Relaxed structures: Mo2CoNi

Films of Mo2CoNi with (100) faces were cut to different thicknesses. Each has the bulk's composition, and bare surfaces. Indices refer to the conventional cell of the ordered crystal (I4/mmm). On the tetragonal axes of the simpler crystal in which Co and Ni aren't told apart, (100) is of the type {110}. The in-plane lattice was held at the bulk's, and all atoms relaxed.

The (100) surface of Mo2CoNi (I4/mmm), 3.7 Å film, spin-polarized, relaxed in r2SCAN:
8
Lattice="3.744 0 0 0 7.3994 0 0 0 14.8484" pbc="T T F"
Ni 1.872 0 6.462
Mo 0 1.986 6.574
Mo 0 5.413 6.574
Co 1.872 3.7 6.916
Co 0 0 7.932
Mo 1.872 1.713 8.274
Mo 1.872 5.686 8.274
Ni 0 3.7 8.386

The (100) surface of Mo2CoNi (I4/mmm), 3.7 Å film, spin-polarized, relaxed in PBEsol:
8
Lattice="3.6967 0 0 0 7.3962 0 0 0 14.8484" pbc="T T F"
Ni 1.848 0 6.445
Mo 0 1.993 6.578
Mo 0 5.403 6.578
Co 1.848 3.698 6.946
Co 0 0 7.902
Mo 1.848 1.705 8.27
Mo 1.848 5.691 8.27
Ni 0 3.698 8.403

The (100) surface of Mo2CoNi (I4/mmm), 5.5 Å film, spin-polarized, relaxed in r2SCAN:
12
Lattice="3.744 0 0 0 7.3994 0 0 0 16.6967" pbc="T T F"
Mo 0 1.839 6.531
Mo 0 5.56 6.531
Ni 1.872 0 6.641
Co 1.872 3.7 6.56
Co 0 0 8.348
Mo 1.872 1.867 8.348
Ni 0 3.7 8.348
Mo 1.872 5.532 8.348
Ni 1.872 0 10.055
Co 1.872 3.7 10.137
Mo 0 1.839 10.166
Mo 0 5.56 10.166

The (100) surface of Mo2CoNi (I4/mmm), 5.5 Å film, spin-polarized, relaxed in PBEsol:
12
Lattice="3.6967 0 0 0 7.3962 0 0 0 16.6967" pbc="T T F"
Mo 0 1.873 6.531
Mo 0 5.523 6.531
Ni 1.848 0 6.648
Co 1.848 3.698 6.661
Co 0 0 8.348
Mo 1.848 1.858 8.348
Ni 0 3.698 8.348
Mo 1.848 5.538 8.348
Ni 1.848 0 10.049
Co 1.848 3.698 10.036
Mo 0 1.873 10.166
Mo 0 5.523 10.166

The (100) surface of Mo2CoNi (I4/mmm), 7.4 Å film, spin-polarized, relaxed in r2SCAN:
16
Lattice="3.744 0 0 0 7.3994 0 0 0 18.5451" pbc="T T F"
Mo 0 1.842 6.525
Mo 0 5.557 6.525
Ni 1.872 0 6.605
Co 1.872 3.7 6.564
Co 0 0 8.307
Mo 1.872 1.867 8.281
Mo 1.872 5.532 8.281
Ni 0 3.7 8.394
Ni 1.872 0 10.151
Co 1.872 3.7 10.238
Mo 0 1.832 10.264
Mo 0 5.567 10.264
Ni 0 3.7 11.94
Co 0 0 11.981
Mo 1.872 1.857 12.02
Mo 1.872 5.542 12.02

The (100) surface of Mo2CoNi (I4/mmm), 7.4 Å film, spin-polarized, relaxed in PBEsol:
16
Lattice="3.6967 0 0 0 7.3962 0 0 0 18.5451" pbc="T T F"
Mo 0 1.906 6.536
Mo 0 5.49 6.536
Ni 1.848 0 6.635
Co 1.848 3.698 6.709
Co 0 0 8.289
Mo 1.848 1.86 8.293
Mo 1.848 5.536 8.293
Ni 0 3.698 8.402
Ni 1.848 0 10.143
Mo 0 1.838 10.252
Co 1.848 3.698 10.256
Mo 0 5.558 10.252
Co 0 0 11.836
Ni 0 3.698 11.91
Mo 1.848 1.792 12.009
Mo 1.848 5.604 12.009
